SrMn4Ga12 (Im-3m)

The starting structure is that of CaFe4Sb12 (Im-3), with Fe replaced by Mn, Ca replaced by Sr, and Sb replaced by Ga.

VASP relaxed the atoms and the lattice in PBE, with PBE PAW potentials (Mn_pv, Ga_d, Sr_sv), a 520 eV cutoff, Gaussian smearing of 0.1 eV and 4×4×4 k-points along the computed cell's own vectors. The spins are collinear and spin–orbit coupling is left out, so no moment has an orbital part. An atom's moment is the part within a sphere round it, so the atoms' moments needn't add up to the cell's. In a test, such moments on V to Ni lay typically 0.2 to 0.4 μB from measured ordered moments. In a test, a search of spin orders like the one below ended with antiparallel spins for three in four known antiferromagnets, and with parallel ones for seven in eight ferromagnets.

Computing times, on virtual CPUs of a shared Intel Xeon server
Method | k-points | Work | Runs | Total CPU time
PBE (VASP) | 4×4×4 | 1 cell of 17 atoms, relaxed | 4 | 2.2 h
A total includes any relaxation, mostly from another method's geometry, and further runs for band edges, spin states, other properties or references, whose cells and meshes can differ.

The atoms moved far, or the cell changed much in shape, as it relaxed. So its bonds may not be those of the starting structure. The PBE formation energy is against the pure elements, each relaxed by the same method, and has no fitted corrections. In a test on known compounds, such values lay typically 0.05 eV per atom from measured enthalpies, and over 0.18 in one case of ten.

Net spin moment of the 17-atom cell: PBE gives 3.06 μB
Formation energy: PBE gives 0.022 eV/atom
Volume: PBE gives 23.43 Å³ per atom

In PBE the state given has parallel spins, and no gap or one of under 0.1 eV. Its spins started with sizes of 4 μB on Mn. The crystal was first relaxed from a start with parallel spins, and two other patterns of signs were then tried at that geometry. The first state is the one given. The nearest other had antiparallel spins that cancel, and lay 63 meV per atom of Mn above it. An order that wasn't tried may lie lower. The relaxation kept the symmetry of the atoms and their starting spins. Any distortions of under 0.02 Å were then averaged out. The crystal started in the space group Im-3 and ended in Im-3m.

As the formation energy is positive, the crystal is unstable against its elements in this method.

The crystal is cubic (Im-3m). Its 17-atom cell in fractional coordinates:
a, b, c = 8.028, 8.028, 8.028 Å; α, β, γ = 109.47°, 109.47°, 109.47°
Mn 0.5 0.5 0.5
Mn 0.5 0 0
Mn 0 0.5 0
Mn 0 0 0.5
Ga 0.2686 0.5373 0.2686
Ga 0.4627 0.7313 0.7313
Ga 0.2686 0.7313 0
Ga 0 0.7313 0.2686
Ga 0.7313 0.7313 0.4627
Ga 0 0.2686 0.7313
Ga 0.7313 0.2686 0
Ga 0.2686 0.2686 0.5373
Ga 0.5373 0.2686 0.2686
Ga 0.7313 0.4627 0.7313
Ga 0.7313 0 0.2686
Ga 0.2686 0 0.7313
Sr 0 0 0

Spin moments in μB, in the same order of atoms:
PBE: 1.08 1.08 1.08 1.08 −0.05 −0.05 −0.05 −0.05 −0.05 −0.05 −0.05 −0.05 −0.05 −0.05 −0.05 −0.05 −0.04